Relaxed structures: LaPtBi

One point defect at a time was put into LaPtBi: Pt vacancy; B interstitial; H interstitial. The perfect cell has 24 atoms. Its lattice was held, and the atoms relaxed.

A neutral Pt vacancy in LaPtBi (F-43m), 24-atom cell, relaxed in r2SCAN:
{"group": "F-43m", "cell": {"a": 13.876}, "sites": [["Bi", "16e", 0.1258, 0.1258, 0.6258], ["Bi", "16e", 0.1272, 0.1272, 0.1272], ["La", "16e", 0.1203, 0.1203, 0.8797], ["La", "16e", 0.1254, 0.1254, 0.3746], ["Pt", "4b", 0, 0, 0.5], ["Pt", "24g", 0.0072, 0.25, 0.75]]}

A neutral Pt vacancy in LaPtBi (F-43m), 24-atom cell, relaxed in PBEsol:
{"group": "F-43m", "cell": {"a": 13.731}, "sites": [["Bi", "16e", 0.126, 0.126, 0.626], ["Bi", "16e", 0.1272, 0.1272, 0.1272], ["La", "16e", 0.1199, 0.1199, 0.8801], ["La", "16e", 0.1252, 0.1252, 0.3748], ["Pt", "4b", 0, 0, 0.5], ["Pt", "24g", 0.0056, 0.25, 0.75]]}

A neutral B interstitial in LaPtBi (F-43m), 24-atom cell, spin-polarized, relaxed in r2SCAN:
25
Lattice="0 6.938 6.938 6.938 0 6.938 6.938 6.938 0" pbc="T T T"
Bi 3.494 3.494 0.124
Bi 6.913 6.913 0.124
Pt 5.204 5.204 1.833
Pt 1.735 1.735 1.966
Bi 10.406 6.939 3.546
Bi 6.939 10.406 3.546
La 3.502 3.502 3.613
Bi 6.946 3.461 3.56
Bi 3.461 6.946 3.56
La 6.905 6.905 3.613
Pt 5.203 1.639 5.265
Pt 1.639 5.203 5.265
Pt 8.768 5.204 5.265
Pt 5.204 8.768 5.265
B 5.204 5.204 6.515
La 7.022 3.385 6.969
La 10.42 6.925 7.045
La 3.385 7.022 6.969
Bi 6.968 6.968 6.992
La 6.925 10.42 7.045
Bi 10.377 10.377 6.992
Pt 5.204 5.204 8.669
Pt 8.673 8.673 8.833
La 6.925 6.925 10.492
La 10.42 10.42 10.492

A neutral B interstitial in LaPtBi (F-43m), 24-atom cell, spin-polarized, relaxed in PBEsol:
25
Lattice="0 6.8653 6.8653 6.8653 0 6.8653 6.8653 6.8653 0" pbc="T T T"
Bi 3.454 3.454 0.139
Bi 6.844 6.844 0.139
Pt 5.149 5.149 1.821
Pt 1.716 1.716 1.894
Bi 6.873 3.425 3.541
Bi 3.425 6.873 3.541
Bi 10.297 6.866 3.507
Bi 6.866 10.297 3.507
La 3.475 3.475 3.605
La 6.823 6.823 3.605
Pt 5.158 1.627 5.234
Pt 8.671 5.14 5.234
Pt 1.627 5.158 5.234
Pt 5.14 8.671 5.234
B 5.149 5.149 6.27
La 6.946 3.352 6.907
La 3.352 6.946 6.907
Bi 6.905 6.905 6.935
Bi 10.258 10.258 6.935
La 10.308 6.855 6.985
La 6.855 10.308 6.985
Pt 5.149 5.149 8.482
Pt 8.582 8.582 8.754
La 6.846 6.846 10.38
La 10.317 10.317 10.38

A neutral H interstitial in LaPtBi (F-43m), 24-atom cell, relaxed in r2SCAN:
25
Lattice="0 6.938 6.938 6.938 0 6.938 6.938 6.938 0" pbc="T T T"
Pt 1.665 1.746 1.811
Pt 5.134 5.213 1.804
La 3.402 3.478 3.536
Bi 6.874 3.474 3.544
La 6.851 6.959 3.521
Pt 5.127 1.746 5.273
Pt 8.603 5.14 5.273
Pt 1.665 5.176 5.273
H 8.603 6.8 5.273
Pt 5.141 8.684 5.273
La 6.858 3.464 7.018
Bi 10.332 3.474 7.002
La 3.368 6.947 6.976
Bi 13.803 6.948 7.011
La 10.355 6.959 7.025
La 6.866 10.416 7.01
Bi 10.338 10.42 7.008
Bi 6.775 6.971 7.101
Pt 5.134 5.19 8.742
Pt 8.603 8.684 8.735
Bi 3.493 6.971 10.383
La 6.9 6.947 10.508
Bi 10.341 6.948 10.473
La 10.348 10.402 10.466
Bi 13.806 10.42 10.476

A neutral H interstitial in LaPtBi (F-43m), 24-atom cell, relaxed in PBEsol:
25
Lattice="0 6.8653 6.8653 6.8653 0 6.8653 6.8653 6.8653 0" pbc="T T T"
Pt 1.65 1.726 1.786
Pt 5.08 5.149 1.785
Bi 3.444 0.025 3.422
La 3.364 3.436 3.501
Bi 6.799 3.437 3.504
La 6.775 6.886 3.48
Pt 5.08 1.726 5.216
Pt 1.648 5.129 5.218
Pt 8.513 5.108 5.218
H 8.513 6.787 5.218
Pt 5.081 8.591 5.22
La 6.789 3.425 6.942
Bi 10.227 3.437 6.932
La 3.338 6.87 6.908
Bi 13.661 6.869 6.935
La 6.796 10.301 6.934
Bi 10.23 10.305 6.934
Bi 6.717 6.89 7.014
La 10.251 6.886 6.956
Pt 8.511 8.591 8.649
Pt 5.08 5.127 8.65
La 6.823 6.87 10.392
Bi 10.231 6.869 10.365
La 10.237 10.29 10.359
Bi 13.662 10.305 10.366
